Cubic ZrMnRhGe from first principles

ZrMnRhGe was modelled from TiMnRhGe (F-43m) by replacing Ti by Zr.

Our DFT code relaxed the cell in r2SCAN, with our DFT code's soft PAW datasets, plane waves to 500 eV, Gaussian smearing of 0.02 eV. A copy was also relaxed with the hybrid HSE06 (our DFT code) and PBEsol (our DFT code).

Computing times, on virtual CPUs of a shared AMD EPYC server
Method | k-points | One run
r2SCAN (our DFT code) | 9×9×9 | 42 s on 1 CPU
r2SCAN (VASP) | 9×9×9 | not given
PBEsol (our DFT code) | 9×9×9 | 19 s on 1 CPU
MS2 (VASP) | 9×9×9 | not given
HSE06 (our DFT code) | 9×9×9 | 44 s on 4 CPUs
revPBE0 (our DFT code) | 4×4×4 | 33 s on 1 CPU
RPA@r2SCAN (VASP) | n/a | not given
PBEsol+DMFT (w2dynamics) | 16×16×16 | not given
One run is the wall time to compute the 4-atom cell from scratch, at fixed geometry with those k-points, plus any analysis of its bands, orbitals and charges, which differs between methods. Semilocal runs correct the energies, forces and stresses of revPBE0 (our DFT code) for a coarse k-mesh, and a single run's time leaves them out. The RPA's time for a cell covers about twenty starts of its program, on the primitive cell and several k-meshes, which count as one run. DMFT's k-points and times are for primitive cells, which can have fewer atoms, and one run covers its bands and all the iterations of its loop.

The properties listed below are for a state with no moment on Mn. The formation energy's elemental references include antiferromagnetic fcc Mn.

data_ZrMnRhGe
_symmetry_space_group_name_H-M 'F-43m'
_symmetry_Int_Tables_number 216
_cell_length_a 6.164
_cell_length_b 6.164
_cell_length_c 6.164
_cell_angle_alpha 90
_cell_angle_beta 90
_cell_angle_gamma 90
loop_
_atom_site_label
_atom_site_fract_x
_atom_site_fract_y
_atom_site_fract_z
Zr1 0 0 0
Mn1 0.25 0.25 0.25
Ge1 0 0 0.5
Rh1 0.25 0.25 0.75

At 0 K, PBEsol finds no imaginary vibration at the zone centre. The RPA's numerical error is about 5 meV per atom in a crystal with a clear gap and 15 in one without, or at times three times that, so it doesn't resolve smaller differences. Its formation energies count from magnetic elements whose own energies can be 0.1 to 0.2 eV per atom off. In RPA@r2SCAN (VASP), at the r2SCAN geometry, this crystal's formation energy from the elements is −0.495 eV/atom.

Property | r2SCAN | HSE06 | PBEsol
Band gap (eV) | 0.31 | 0.94 | 0.16
Formation energy (eV/atom) | −0.420 | −0.332 | −0.500
Volume per atom (Å³) | 14.64 | 14.58 | 14.35
Bulk modulus (GPa) | 197 | 199 | 204
Harmonic-mean electron mass (m_e) | 1.691 | n/a | n/a
Harmonic-mean hole mass (m_e) | 0.29 | n/a | n/a

In r2SCAN the gap is indirect. revPBE0 typically makes a semiconductor's gap 0.6 eV too wide. The hybrid revPBE0 in our DFT code disagrees on the band gap, giving 1.62 eV. Dynamical mean-field theory (PBEsol+DMFT in w2dynamics; U = 6 eV and J = 0.76 eV on Mn d; U = 4.5 eV and J = 0.67 eV on Rh d) describes the paramagnet at 600 K. Such results depend on U and J. The paramagnet is a semimetal, or has a gap too narrow to survive at this temperature. It has no large unscreened d moment.